Relaxed structures: CuSnO2

Films of CuSnO2 with (100) faces were cut to different thicknesses. Each has the bulk's composition, and bare surfaces. Indices refer to the conventional cell of the ordered crystal (P4/nmm). The in-plane lattice was held at the bulk's, and all atoms relaxed.

CuSnO2 (P4/nmm), relaxed in PBEsol (VASP):
{"group": "P4/nmm", "origin": 2, "cell": {"a": 3.801, "c": 8.768}, "sites": [["Cu", "2c", 0.25, 0.25, 0.9497], ["O", "2a", 0.25, 0.75, 0], ["O", "2b", 0.25, 0.75, 0.5], ["Sn", "2c", 0.25, 0.25, 0.6325]]}

The (100) surface of CuSnO2 (P4/nmm), 3.8 Å film, relaxed in PBEsol (VASP):
8
Lattice="3.8005 0 0 0 8.7678 0 0 0 14.9021" pbc="T T F"
O 1.9 4.42 6.484
Sn 0 5.437 6.621
Cu 0 7.865 6.973
O 1.9 7.936 7.093
O 0 0.832 7.809
Cu 1.9 0.903 7.929
Sn 1.9 3.33 8.282
O 0 4.348 8.418

The (100) surface of CuSnO2 (P4/nmm), 5.7 Å film, relaxed in PBEsol (VASP):
12
Lattice="3.8005 0 0 0 8.7678 0 0 0 16.8042" pbc="T T F"
Sn 0 5.616 6.416
O 1.9 4.626 6.504
Cu 0 8.18 6.502
O 1.9 8.429 6.551
O 0 0.122 8.402
Sn 1.9 3.497 8.402
O 0 4.808 8.402
Cu 1.9 8.706 8.402
O 1.9 4.626 10.3
Cu 0 8.18 10.302
O 1.9 8.429 10.253
Sn 0 5.616 10.388

The (100) surface of CuSnO2 (P4/nmm), 7.6 Å film, relaxed in PBEsol (VASP):
16
Lattice="3.8005 0 0 0 8.7678 0 0 0 18.7063" pbc="T T F"
Sn 0 4.985 6.37
O 1.9 4.014 6.469
Cu 0 7.484 6.658
O 1.9 7.536 6.771
O 0 4.324 8.378
Sn 1.9 3.085 8.481
Cu 1.9 8.288 8.474
O 0 8.536 8.468
O 1.9 0.232 10.238
Cu 0 0.48 10.232
Sn 0 5.683 10.225
O 1.9 4.444 10.328
O 0 1.231 11.935
Cu 1.9 1.284 12.048
O 0 4.753 12.237
Sn 1.9 3.783 12.336
